Crystal record: BaAgAuGa2 (Imm2)

This crystal was derived from BaMgAuGa2 (Imm2) by replacing Mg by Ag.

How was it computed?
We optimised the atoms and lattice with plane-wave r2SCAN in our DFT code, keeping the symmetry. For comparison we relaxed it with PBEsol (our DFT code).

Computing times, on virtual CPUs of a shared AMD EPYC server
Method | k-points | One run
r2SCAN (our DFT code) | 8×8×8 | 79 s on 1 CPU
PBEsol (our DFT code) | 8×8×8 | 54 s on 1 CPU
r2SCAN+SOC (our DFT code) | 8×8×8 | 2.8 min on 8 CPUs
HSE06 (our DFT code) | 7×7×7 | 90 s on 4 CPUs
One run is the wall time to compute the 5-atom cell from scratch, at fixed geometry with those k-points, plus any analysis of its bands, orbitals and charges, which differs between methods.

The plasma energy is the unscreened one, from the bands' slopes on the Fermi surface, which was sampled on a fine grid of its own, and not on the k-mesh. It is not the plasmon's energy, which is shifted by transitions between bands. Among metals that have been measured, Drude fits to optical data mostly come within 10% of such values for simple and noble metals. They are up to about 40% lower for transition metals and their compounds, and lower still for strongly correlated ones. The mean over directions is a root mean square. Spin-orbit coupling can matter with Au: in tests on metals with 5d elements, it lowered the plasma energy by 5% typically and 17% at most. The resistivity is only the part that phonons cause in a perfect, ordered crystal, by the Boltzmann equation with harmonic phonons and no thermal expansion. In tests, half of 74 compounds measured 1.1 to 2 times r2SCAN's value, or 1.2 to 2.1 times PBEsol's, in part from their defects. A quarter measured more, carbides often several times as much, and a few about a third less than was computed. Spin-orbit coupling is left out, and can matter with Au: in tests with Ta, W, Re, Ir and Pt, leaving it out put the resistivity 4 to 36% low. The mean over directions is the inverse of the mean conductivity, and is near a polycrystal's value.

Where are the atoms?
The crystal is orthorhombic (Imm2). Its primitive cell in POSCAR format:
BaAgAuGa2
1.0
-4.6533 0 0
0 4.6758 0
2.3266 -2.3379 -5.3331
Ag Ga Ba Au
1 2 1 1
Direct
0.7353 0.2353 0.4706
0.6252 0.6252 0.2504
0.2501 0.7501 0.5001
0.9954 0.9954 0.9908
0.3804 0.3804 0.7608

What does the calculation predict?
Property | Method and value
Formation energy (eV/atom) | r2SCAN gives −0.491, PBEsol gives −0.457
Volume per atom (Å³) | r2SCAN gives 23.21, PBEsol gives 22.48
Resistivity from phonons at 300 K (mean over directions), in μΩ cm | r2SCAN gives 30.8, PBEsol gives 34.2
Drude plasma energy (mean over directions), in eV | r2SCAN gives 4.39, PBEsol gives 4.41

It has no band gap in r2SCAN. It has none in HSE06 either. VdW-DF2 in the program VASP disagrees on the volume per atom, giving 27.08 Å³.

What is known of its stability?
At 0 K, r2SCAN finds no imaginary vibration in a supercell of 135 atoms.